Orthorhombic Ir2Rh4Al3Sn3 from first principles

This crystal was built from IrRh2Ga3 (P4/mmm) by making a 1 + 1 superlattice of Ga and Al (100) planes, then replacing Ga by Sn.

We optimised the atoms and lattice with plane-wave r2SCAN in our DFT code, keeping the symmetry. We then ran the hybrid HSE03+SOC (our DFT code) on the result. For comparison we relaxed it with the hybrid HSE06 (our DFT code) and PBEsol (our DFT code).

Computing times, on virtual CPUs of a shared AMD EPYC server
Method | k-points | One run
r2SCAN (our DFT code) | 11×5×4 | 87 s on 1 CPU
r2SCAN (VASP) | 11×5×4 | not given
PBEsol (our DFT code) | 11×5×4 | 59 s on 1 CPU
TASK (VASP) | 11×5×4 | not given
r2SCAN+SOC (our DFT code) | 11×5×4 | 1.7 min on 2 CPUs
HSE03+SOC (our DFT code) | 10×5×4 | 3.6 min on 16 CPUs
HSE06 (our DFT code) | 10×5×4 | 55 s on 8 CPUs
One run is the wall time to compute the 12-atom cell from scratch, at fixed geometry with those k-points, plus any analysis of its bands, orbitals and charges, which differs between methods.

HSE06 tends to make a metal's bands too wide and its moments too large, so a GGA is often nearer to measurement. HSE03+SOC tends to make a metal's bands too wide and its moments too large, so a GGA is often nearer to measurement. HSE03 is the screened hybrid HSE with about the range that was first printed for it, which is shorter than HSE06's. The density of states is a broadened average over interpolated bands, and can be 20% or more from the value at the Fermi level itself.

The crystal is orthorhombic (Pmmm). Its primitive cell in extended XYZ format, in Å:
12
Lattice="2.9864 0 0 0 6.8023 0 0 0 8.9572" pbc="T T T"
Al 1.493 5.102 4.479
Al 1.493 5.102 1.505
Al 1.493 5.102 7.452
Sn 1.493 1.701 4.479
Sn 1.493 1.701 1.497
Sn 1.493 1.701 7.46
Rh 0 6.63 2.992
Rh 0 3.573 2.992
Rh 0 6.63 5.965
Rh 0 3.573 5.965
Ir 0 6.618 0
Ir 0 3.586 0

Property | Method and value
Formation energy (eV/atom) | r2SCAN gives −0.595, HSE06 gives −0.772, PBEsol gives −0.587
Volume per atom (Å³) | r2SCAN gives 15.16, HSE06 gives 15.00, PBEsol gives 15.04
Bulk modulus (GPa) | PBEsol gives 192
Density of states within 0.4 eV of E_F (states/eV per atom) | r2SCAN gives 0.37, HSE06 gives 0.26, PBEsol gives 0.41, HSE03+SOC gives 0.30
Shear modulus (GPa) | PBEsol gives 35
Debye temperature from elasticity (K) | PBEsol gives 241
Highest phonon at Γ (cm⁻¹) | PBEsol gives 340

It has no band gap in r2SCAN. It has none in HSE03+SOC or HSE06 either.

At 0 K, PBEsol finds no imaginary vibration at the zone centre.